Relaxed structures: HfTiGe2O8

In HfTiGe2O8, every Ge atom was replaced by Si or Zr. Each began in the structure of HfTiGe2O8, and the atoms and the lattice relaxed within its symmetry.

HfTiGe2O8 (Immm), relaxed in RPBE (VASP):
{"group": "Immm", "cell": {"a": 6.016, "b": 6.578, "c": 6.682}, "sites": [["Ge", "4f", 0.2483, 0, 0.5], ["Hf", "2a", 0, 0, 0], ["O", "4i", 0, 0, 0.314], ["O", "4j", 0, 0.5, 0.1867], ["O", "8n", 0.2373, 0.298, 0.5], ["Ti", "2b", 0, 0.5, 0.5]]}

HfTiSi2O8 (Immm), relaxed in PBE (our DFT code):
{"group": "Immm", "cell": {"a": 5.772, "b": 6.337, "c": 6.492}, "sites": [["Hf", "2a", 0, 0, 0], ["O", "4i", 0, 0, 0.3212], ["O", "4j", 0, 0.5, 0.1799], ["O", "8n", 0.2362, 0.285, 0.5], ["Si", "4f", 0.2471, 0, 0.5], ["Ti", "2b", 0, 0.5, 0.5]]}

HfTiZr2O8 (Immm), relaxed in PBE (our DFT code):
{"group": "Immm", "cell": {"a": 6.372, "b": 6.827, "c": 6.846}, "sites": [["Hf", "2a", 0, 0, 0], ["O", "4g", 0, 0.3029, 0], ["O", "4h", 0, 0.2019, 0.5], ["O", "8m", 0.237, 0.5, 0.3107], ["Ti", "2b", 0, 0.5, 0.5], ["Zr", "4f", 0.2499, 0, 0.5]]}

HfTiZr2O8 (Immm), relaxed in RPBE (VASP):
{"group": "Immm", "cell": {"a": 6.399, "b": 6.875, "c": 6.899}, "sites": [["Hf", "2a", 0, 0, 0], ["O", "4g", 0, 0.3024, 0], ["O", "4h", 0, 0.2011, 0.5], ["O", "8m", 0.2383, 0.5, 0.3112], ["Ti", "2b", 0, 0.5, 0.5], ["Zr", "4f", 0.2499, 0.5, 0]]}

HfTiZr2O8 (Immm), relaxed in r2SCAN (our DFT code):
{"group": "Immm", "cell": {"a": 6.35, "b": 6.769, "c": 6.793}, "sites": [["Hf", "2a", 0, 0, 0], ["O", "4g", 0, 0.3027, 0], ["O", "4h", 0, 0.2029, 0.5], ["O", "8m", 0.2373, 0.5, 0.3108], ["Ti", "2b", 0, 0.5, 0.5], ["Zr", "4f", 0.25, 0.5, 0]]}

HfTiZr2O8 (Immm), held on the lattice of HfTiGe2O8, relaxed in PBE (our DFT code):
{"group": "Immm", "cell": {"a": 5.986, "b": 6.527, "c": 6.633}, "sites": [["Hf", "2a", 0, 0, 0], ["O", "4i", 0, 0, 0.2994], ["O", "4j", 0, 0.5, 0.2089], ["O", "8n", 0.236, 0.307, 0.5], ["Ti", "2b", 0, 0.5, 0.5], ["Zr", "4f", 0.2486, 0.5, 0]]}

HfTiZr2O8 (Immm), held on the lattice of HfTiGe2O8, relaxed in r2SCAN (our DFT code):
{"group": "Immm", "cell": {"a": 5.934, "b": 6.44, "c": 6.549}, "sites": [["Hf", "2a", 0, 0, 0], ["O", "4i", 0, 0, 0.299], ["O", "4j", 0, 0.5, 0.2099], ["O", "8n", 0.2362, 0.3071, 0.5], ["Ti", "2b", 0, 0.5, 0.5], ["Zr", "4f", 0.2484, 0.5, 0]]}
